Relaxed structures: AgO4I

Films of AgO4I with (100) faces were cut to different thicknesses. Each has the bulk's composition, and bare surfaces. The in-plane lattice was held at the bulk's, and all atoms relaxed.

AgO4I (I-42m), relaxed in PBEsol (Quantum ESPRESSO):
{"group": "I-42m", "cell": {"a": 5.125, "c": 7.034}, "sites": [["Ag", "2b", 0, 0, 0.5], ["I", "2a", 0, 0, 0], ["O", "8i", 0.2066, 0.2066, 0.8561]]}

The (100) surface of AgO4I (I-42m), 5.2 Å film, relaxed in PBEsol (Quantum ESPRESSO):
12
Lattice="5.1255 0 0 0 7.0315 0 0 0 17.7034" pbc="T T F"
O 2.09 2.102 6.535
O 3.035 4.929 6.535
Ag 2.563 0 7.253
I 2.563 3.516 7.581
O 3.883 2.888 8.633
O 1.243 4.144 8.633
O 1.32 0.628 9.07
O 3.805 6.403 9.07
I 0 0 10.122
Ag 0 3.516 10.45
O 4.653 1.413 11.169
O 0.473 5.618 11.169

The (100) surface of AgO4I (I-42m), 7.8 Å film, relaxed in PBEsol (Quantum ESPRESSO):
18
Lattice="5.1255 0 0 0 7.0315 0 0 0 20.3087" pbc="T T F"
O 2.048 2.076 6.451
O 3.077 4.955 6.451
I 2.563 3.516 7.435
Ag 2.563 0 7.469
O 3.86 2.818 8.48
O 1.265 4.213 8.48
O 1.076 0.979 9.079
O 4.05 6.052 9.079
I 0 0 10.154
Ag 0 3.516 10.154
O 4.05 0.979 11.229
O 1.076 6.052 11.229
O 1.265 2.818 11.828
O 3.86 4.213 11.828
Ag 2.563 0 12.84
I 2.563 3.516 12.874
O 3.077 2.076 13.858
O 2.048 4.955 13.858

The (100) surface of AgO4I (I-42m), 10.4 Å film, relaxed in PBEsol (Quantum ESPRESSO):
24
Lattice="5.1255 0 0 0 7.0315 0 0 0 22.914" pbc="T T F"
O 2.119 2.105 6.543
O 3.006 4.926 6.543
Ag 2.563 0 7.299
I 2.563 3.516 7.605
O 3.888 2.879 8.647
O 1.238 4.153 8.647
O 1.175 0.877 8.976
O 3.95 6.155 8.976
I 0 0 10.023
Ag 0 3.516 10.456
O 4.2 1.131 11.098
O 0.926 5.9 11.098
O 1.637 2.385 11.816
O 3.489 4.647 11.816
Ag 2.563 0 12.458
I 2.563 3.516 12.891
O 3.738 2.639 13.938
O 1.388 4.392 13.938
O 1.325 0.637 14.267
O 3.8 6.395 14.267
I 0 0 15.309
Ag 0 3.516 15.615
O 4.682 1.41 16.371
O 0.444 5.621 16.371

The (100) surface of AgO4I (I-42m), 13.0 Å film, relaxed in PBEsol (Quantum ESPRESSO):
30
Lattice="5.1255 0 0 0 7.0315 0 0 0 25.5193" pbc="T T F"
O 2.067 2.092 6.513
O 3.058 4.94 6.513
Ag 2.563 0 7.433
I 2.563 3.516 7.528
O 3.867 2.828 8.568
O 1.259 4.204 8.568
O 1.107 0.943 9.05
O 4.019 6.088 9.05
I 0 0 10.12
Ag 0 3.516 10.292
O 4.098 1.039 11.19
O 1.027 5.993 11.19
O 1.51 2.481 11.717
O 3.615 4.551 11.717
Ag 2.563 0 12.76
I 2.563 3.516 12.76
O 3.615 2.481 13.802
O 1.51 4.551 13.802
O 1.027 1.039 14.329
O 4.098 5.993 14.329
Ag 0 3.516 15.227
I 0 0 15.399
O 4.019 0.943 16.47
O 1.107 6.088 16.47
O 1.259 2.828 16.951
O 3.867 4.204 16.951
I 2.563 3.516 17.991
Ag 2.563 0 18.087
O 3.058 2.092 19.007
O 2.067 4.94 19.007
